Relaxed structures from a DFT study of interstitial Ta in Sb2Te3 (R-3m)

They can include metastable forms and reference structures, such as a clean host or a free molecule. Learned potentials proposed many of the starting structures, and made any amorphous part.

A periodic cell (20 Sb, 1 Ta and 30 Te atoms, charge +3), relaxed in DD-RSH-CAM:
51
Lattice="10.7161 -3.7122 0 -4.2864 2.4748 -10.3073 0 14.8487 0" pbc="T T T"
Te 2.18 6.218 -10.279
Te 2.125 13.615 -10.275
Te 0 9.885 -10.224
Te 4.318 9.883 -10.194
Sb 6.457 8.675 -8.562
Sb 6.422 1.139 -8.352
Sb 0.031 4.984 -8.371
Sb -2.091 16.119 -8.359
Sb 2.155 1.228 -8.293
Sb 4.307 4.847 -8.276
Sb -2.162 8.58 -8.305
Sb 2.099 8.715 -8.305
Sb 0.067 12.443 -8.312
Sb 4.239 12.377 -8.323
Te 6.427 3.643 -6.651
Te -2.145 3.707 -6.671
Te 2.141 3.71 -6.651
Te 4.255 0.035 -6.627
Te -0.032 7.412 -6.638
Te 2.119 11.176 -6.596
Te -0.042 14.897 -6.613
Te -1.993 11.021 -6.451
Te 6.395 11.316 -6.494
Te 4.173 7.352 -6.444
Ta 6.464 8.667 -5.666
Te 6.43 -1.131 -3.664
Te -0.035 2.478 -3.668
Te 8.572 2.499 -3.67
Te 2.144 6.141 -3.651
Te 6.452 6.283 -3.712
Te 0.11 9.838 -3.683
Te 4.475 9.784 -3.671
Te 8.419 9.801 -3.746
Te 2.157 13.571 -3.708
Te 4.266 2.498 -3.637
Sb 8.517 -2.389 -1.984
Sb 2.095 1.235 -1.975
Sb -0.036 4.96 -2.017
Sb 8.627 4.978 -2.041
Sb 0.07 12.322 -2.026
Sb 4.316 12.471 -2.032
Sb 6.402 1.341 -1.936
Sb 4.24 4.936 -1.925
Sb 2.145 8.568 -1.943
Sb 6.429 8.655 -1.832
Te 4.267 -0.016 -0.04
Te 8.555 -0.011 -0.008
Te 2.145 3.708 -0.03
Te 0.004 7.424 -0.032
Te 10.678 11.12 -0.036
Te 2.144 11.153 -0.029

A periodic cell (20 Sb, 1 Ta and 30 Te atoms, charge +1, net moment 2 μB), relaxed in DD-RSH-CAM:
51
Lattice="10.7161 -3.7122 0 -4.2864 2.4748 -10.3073 0 14.8487 0" pbc="T T T"
Te 2.174 6.233 -10.302
Te 2.136 13.624 -10.256
Te 0.021 9.892 -10.249
Te 4.369 9.866 -10.169
Sb 6.41 1.175 -8.357
Sb 4.286 4.894 -8.352
Sb 0.013 4.961 -8.396
Sb 2.124 1.236 -8.314
Sb -2.149 8.598 -8.301
Sb 6.461 8.571 -8.317
Sb 2.143 8.685 -8.346
Sb 0.046 12.424 -8.265
Sb 4.257 12.374 -8.323
Sb -2.165 16.102 -8.336
Te -2.145 3.735 -6.68
Te 6.403 3.697 -6.659
Te 2.122 3.764 -6.662
Te -0.029 7.413 -6.66
Te 4.242 0.052 -6.634
Te 2.132 11.16 -6.601
Te -0.044 14.903 -6.582
Te 4.167 7.345 -6.463
Te -1.972 11.038 -6.416
Te 6.364 11.406 -6.391
Ta 6.46 8.745 -5.564
Te -0.03 2.362 -3.769
Te 8.475 9.808 -3.763
Te 6.455 -1.122 -3.708
Te 4.252 2.496 -3.677
Te 8.556 2.5 -3.679
Te 2.132 6.167 -3.689
Te 6.449 6.326 -3.727
Te 0.103 9.846 -3.663
Te 4.495 9.787 -3.653
Te 2.178 13.545 -3.689
Sb 8.517 -2.41 -2.053
Sb 2.071 1.236 -2.017
Sb 6.378 1.304 -1.953
Sb -0.055 4.945 -2.013
Sb 4.219 4.976 -1.981
Sb 8.626 4.959 -2.02
Sb 4.32 12.41 -1.992
Sb 2.153 8.579 -1.925
Sb 0.11 12.298 -1.95
Sb 6.499 8.639 -1.795
Te 2.13 3.729 -0.058
Te 0.009 7.35 -0.135
Te 4.252 -0.026 -0.039
Te 8.556 -0.007 -0.033
Te 2.143 11.144 -0.03
Te 10.683 11.125 -0.023

A periodic cell (20 Sb, 1 Ta and 30 Te atoms, charge +2, net moment 1 μB), relaxed in DD-RSH-CAM:
51
Lattice="10.7161 -3.7122 0 -4.2864 2.4748 -10.3073 0 14.8487 0" pbc="T T T"
Te 0.015 9.91 -10.254
Te -2.138 13.637 -10.304
Te 4.345 9.894 -10.195
Te 2.137 13.656 -10.247
Sb 6.471 8.687 -8.487
Sb 0.02 4.985 -8.379
Sb 6.407 1.186 -8.347
Sb 2.14 1.259 -8.295
Sb 4.286 4.913 -8.319
Sb -2.156 8.603 -8.305
Sb 2.117 8.709 -8.342
Sb 0.056 12.444 -8.296
Sb 4.237 12.407 -8.329
Sb -2.131 16.124 -8.326
Te 6.412 3.698 -6.659
Te -2.144 3.759 -6.665
Te -0.024 7.423 -6.662
Te 4.246 0.066 -6.623
Te 2.128 3.775 -6.645
Te 2.135 11.176 -6.606
Te -0.034 14.919 -6.602
Te 4.154 7.356 -6.498
Te -1.977 11.047 -6.497
Te 6.396 11.333 -6.491
Ta 6.46 8.666 -5.577
Te 8.491 9.826 -3.754
Te 6.45 -1.135 -3.698
Te -0.034 2.46 -3.706
Te 4.254 2.51 -3.675
Te 8.564 2.508 -3.684
Te 2.122 6.178 -3.662
Te 6.451 6.343 -3.695
Te 4.492 9.802 -3.664
Te 0.11 9.861 -3.664
Te 2.165 13.583 -3.707
Sb 8.521 -2.377 -1.981
Sb 2.09 1.254 -1.983
Sb 6.379 1.334 -1.967
Sb -0.06 4.948 -2.025
Sb 4.206 4.966 -1.962
Sb 8.63 4.973 -2.027
Sb 0.073 12.336 -2
Sb 4.322 12.493 -2.039
Sb 2.145 8.589 -1.927
Sb 6.46 8.683 -1.826
Te 4.266 -0.007 -0.054
Te 2.135 3.727 -0.055
Te 0.007 7.447 -0.056
Te 8.558 0.009 -0.035
Te 6.465 3.769 0.001
Te 10.684 11.142 -0.032

A periodic cell (20 Sb and 30 Te atoms), relaxed in HSE06:
50
Lattice="10.7161 -3.7122 0 -4.2864 2.4748 -10.3073 0 14.8487 0" pbc="T T T"
Te -4.279 17.309 -10.305
Sb 2.134 1.208 -8.399
Sb 0.003 4.906 -8.367
Sb 4.285 4.896 -8.374
Sb -2.131 8.64 -8.415
Sb 4.309 12.376 -8.395
Sb -2.154 16.069 -8.399
Sb 6.424 1.217 -8.324
Sb 2.137 8.627 -8.333
Sb 6.43 8.657 -8.312
Sb 0.02 12.361 -8.314
Te 4.276 -0.018 -6.683
Te -2.148 3.706 -6.677
Te 2.127 3.688 -6.698
Te 6.411 3.708 -6.683
Te -0.018 7.416 -6.692
Te 4.269 7.422 -6.673
Te -2.163 11.131 -6.683
Te 2.125 11.137 -6.679
Te 6.413 11.133 -6.683
Te -0.002 14.84 -6.689
Te 6.456 -1.268 -3.674
Te 4.305 2.448 -3.674
Te 0.021 2.461 -3.668
Te 8.593 2.453 -3.662
Te 6.446 6.163 -3.664
Te 0.013 9.884 -3.651
Te 4.298 9.879 -3.668
Te 8.587 9.873 -3.663
Te 2.163 13.577 -3.664
Te 2.156 6.173 -3.647
Sb 2.141 1.238 -2.059
Sb 8.561 -2.488 -2.024
Sb 6.428 1.241 -1.993
Sb 8.556 4.95 -1.996
Sb 2.14 8.66 -1.991
Sb 6.445 8.65 -1.99
Sb 4.265 12.342 -1.984
Sb -0.002 4.977 -1.944
Sb 4.282 4.968 -1.943
Sb -0.003 12.354 -1.926
Te 4.29 -0.026 -0.014
Te 8.577 -0.014 -0.009
Te 2.144 3.704 -0.015
Te 6.432 3.695 -0.025
Te 0.002 7.411 -0.025
Te 4.29 7.403 -0.028
Te 8.571 7.414 -0.038
Te 2.137 11.133 -0.028
Te 6.434 11.11 -0.021

A periodic cell (20 Sb, 1 Ta and 30 Te atoms, charge +3), relaxed in HSE06:
51
Lattice="10.7161 -3.7122 0 -4.2864 2.4748 -10.3073 0 14.8487 0" pbc="T T T"
Te -0.001 2.504 -10.305
Te 4.286 2.512 -10.281
Te -2.157 6.197 -10.276
Te 2.17 6.231 -10.299
Te 4.339 9.876 -10.254
Te 0.022 9.891 -10.21
Te 2.137 13.612 -10.222
Sb 4.206 12.479 -8.469
Sb -2.037 16.18 -8.486
Sb 4.3 4.776 -8.354
Sb -2.195 8.47 -8.424
Sb 6.421 1.154 -8.338
Sb 2.14 1.285 -8.31
Sb 0.021 5.004 -8.322
Sb 6.453 8.505 -8.289
Sb 2.04 8.763 -8.341
Sb 0.073 12.497 -8.201
Te 4.245 0.037 -6.683
Te 6.413 3.618 -6.688
Te -2.102 3.709 -6.705
Te -0.057 7.45 -6.653
Te 2.167 3.751 -6.64
Te 2.101 11.194 -6.643
Te -0.003 14.937 -6.62
Te 4.359 7.495 -6.465
Te -2.224 11.189 -6.481
Te 6.382 11.722 -6.409
Ta 6.421 9.249 -5.579
Te -0.013 2.3 -3.823
Te 8.555 2.524 -3.674
Te 2.159 6.129 -3.702
Te 8.465 9.804 -3.728
Te 2.217 13.53 -3.679
Te 6.445 -1.094 -3.611
Te 4.284 2.524 -3.633
Te 6.438 6.205 -3.621
Te 0.034 9.845 -3.647
Te 4.476 9.84 -3.64
Sb 8.538 -2.451 -2.154
Sb 2.085 1.18 -2.162
Sb -0.044 4.987 -2.035
Sb 8.538 4.995 -1.993
Sb 1.994 8.504 -2.006
Sb 4.324 12.456 -2.002
Sb 6.441 1.413 -1.941
Sb 4.259 4.976 -1.892
Sb 6.473 8.593 -1.812
Sb 0.149 12.215 -1.775
Te 0.038 7.257 -0.201
Te 2.164 11.13 -0.052
Te 10.702 11.132 -0.015

A periodic cell (20 Sb, 1 Ta and 30 Te atoms, net moment 1 μB), relaxed in HSE06:
51
Lattice="10.7161 -3.7122 0 -4.2864 2.4748 -10.3073 0 14.8487 0" pbc="T T T"
Te 6.397 -1.228 -10.261
Te -4.243 9.965 -10.271
Te 4.297 9.899 -10.245
Te -2.028 13.573 -10.097
Sb 6.394 1.191 -8.361
Sb -0.032 4.897 -8.395
Sb 4.296 4.982 -8.431
Sb 6.405 8.72 -8.421
Sb 2.071 1.256 -8.322
Sb -2.152 8.549 -8.336
Sb -0.069 12.146 -8.255
Sb -2.152 16.041 -8.26
Sb 2.174 8.688 -8.207
Sb 4.311 12.403 -8.247
Te 2.15 3.716 -6.736
Te -2.19 3.784 -6.688
Te 6.397 3.766 -6.702
Te -0.016 7.405 -6.669
Te 4.251 7.428 -6.678
Te 4.244 0.035 -6.635
Te -2.211 11.095 -6.566
Te 6.431 11.162 -6.62
Te 2.4 11.076 -6.29
Te -0.063 15.18 -6.331
Ta 0.066 12.498 -5.554
Te 4.234 2.32 -3.756
Te 2.027 13.551 -3.768
Te 8.52 2.511 -3.652
Te 6.435 6.16 -3.712
Te 2.097 6.252 -3.655
Te 0.027 10.042 -3.747
Te 6.468 -1.311 -3.64
Te -0.009 2.634 -3.644
Te 4.422 9.824 -3.65
Te 8.791 9.773 -3.629
Sb 2.074 1.341 -2.067
Sb 6.303 1.267 -1.963
Sb 4.221 5.003 -2.046
Sb 8.483 4.976 -2.004
Sb 2.226 8.686 -2.024
Sb 4.485 12.267 -1.97
Sb 8.601 -2.449 -1.894
Sb -0.11 5.035 -1.938
Sb 6.446 8.542 -1.889
Sb 0.098 12.359 -1.847
Te 4.297 7.298 -0.228
Te 6.417 3.762 -0.074
Te 6.414 11.108 -0.075
Te 4.242 -0.008 -0.036
Te 8.523 -0.01 -0.037
Te 2.138 3.714 -0.042

A periodic cell (20 Sb, 1 Ta and 30 Te atoms, charge +3), relaxed in DD-RSH-CAM:
51
Lattice="10.7161 -3.7122 0 -4.2864 2.4748 -10.3073 0 14.8487 0" pbc="T T T"
Te 0.008 2.537 -10.3
Te 4.29 2.508 -10.266
Te -2.156 6.189 -10.261
Te 4.338 9.87 -10.267
Te 0.015 9.897 -10.203
Te 2.125 13.627 -10.24
Sb 4.207 12.488 -8.463
Sb -2.05 16.168 -8.493
Sb 4.294 4.771 -8.354
Sb -2.192 8.483 -8.412
Sb 6.426 1.165 -8.329
Sb 2.119 1.287 -8.303
Sb 0.016 4.999 -8.294
Sb 6.444 8.528 -8.303
Sb 2.051 8.749 -8.288
Sb 0.041 12.476 -8.178
Te 4.231 0.037 -6.668
Te 6.412 3.624 -6.661
Te -2.097 3.707 -6.681
Te 2.162 3.747 -6.602
Te -0.058 7.472 -6.603
Te 2.109 11.192 -6.616
Te -0.02 14.938 -6.588
Te 4.36 7.51 -6.467
Te -2.235 11.173 -6.479
Te 6.382 11.731 -6.423
Ta 6.42 9.264 -5.567
Te 0 2.32 -3.852
Te 4.308 2.526 -3.654
Te 8.582 2.509 -3.706
Te 2.167 6.111 -3.738
Te 0.029 9.843 -3.673
Te 8.479 9.813 -3.745
Te 4.461 9.865 -3.655
Te 2.203 13.531 -3.715
Te 6.454 -1.1 -3.64
Te 6.438 6.202 -3.629
Sb 8.534 -2.457 -2.159
Sb 2.104 1.179 -2.181
Sb -0.031 4.954 -2.056
Sb 6.459 1.4 -1.955
Sb 8.545 4.976 -1.987
Sb 1.997 8.493 -2.019
Sb 4.311 12.444 -2.006
Sb 4.275 4.977 -1.895
Sb 6.458 8.589 -1.795
Sb 0.131 12.217 -1.794
Te 0.034 7.261 -0.193
Te 2.175 11.132 -0.063
Te 6.46 3.753 -0.001
Te -0.005 14.846 -0.02
